CoCu7 (P2/m)

CoCu7 was modelled from AgCu7 (P2/m) by replacing Ag by Co.

Method
PBEsol: plane-wave DFT (VASP), gave the structure
PET-OMat-S: machine-learned potential, relaxed for itself

Computing times, on virtual CPUs of a shared AMD EPYC server
Method | k-points | One run
PBEsol (VASP) | 9×16×5 | not given
PET-OMat-S | n/a | under 1 s on 1 CPU
PBEsol+DMFT (w2dynamics) | 14×8×4 | 6.5 min on 16 CPUs
One run is the wall time to compute the 8-atom cell from scratch, at fixed geometry with those k-points, plus any analysis of its bands, orbitals and charges, which differs between methods. DMFT's k-points and times are for primitive cells, which can have fewer atoms, and one run covers its bands and all the iterations of its loop.

The density of states is a broadened average over interpolated bands, and can be 20% or more from the value at the Fermi level itself. The spins were started parallel, and another order may lie lower.

Structure
data_CoCu7
_symmetry_space_group_name_H-M 'P2/m'
_symmetry_Int_Tables_number 10
_cell_length_a 4.375
_cell_length_b 2.488
_cell_length_c 8.364
_cell_angle_alpha 90
_cell_angle_beta 99.92
_cell_angle_gamma 90
loop_
_atom_site_label
_atom_site_fract_x
_atom_site_fract_y
_atom_site_fract_z
Cu1 0 0 0
Cu2 0.5 0.5 0
Cu3 0 0.5 0.5
Cu4 0.2502 0 0.7493
Cu5 0.2519 0.5 0.2522
Co1 0.5 0 0.5

Stability
At 0 K, PET-OMat-S finds no imaginary vibration in a supercell of 64 atoms. In PBEsol it is unstable against its elements.

Properties
Formation energy (eV/atom): PBEsol gives 0.062, PET-OMat-S gives 0.062
Spin moment per atom (μB): PBEsol gives 0.16
Volume per atom (Å³): PBEsol gives 11.21, PET-OMat-S gives 11.66
Bulk modulus (GPa): PET-OMat-S gives 149
Density of states at E_F (states/eV per atom): PBEsol gives 0.53

It has no band gap in PBEsol, and the states at the Fermi level are mainly Co d and Cu d. Dynamical mean-field theory (PBEsol+DMFT in w2dynamics; U = 7.3 eV and J = 0.88 eV on Co d) describes the paramagnet at 600 K. Such results depend on U and J. The paramagnet is a Fermi liquid. It has a mass enhancement of 2.2 and unscreened d moments of up to 1.0 μB.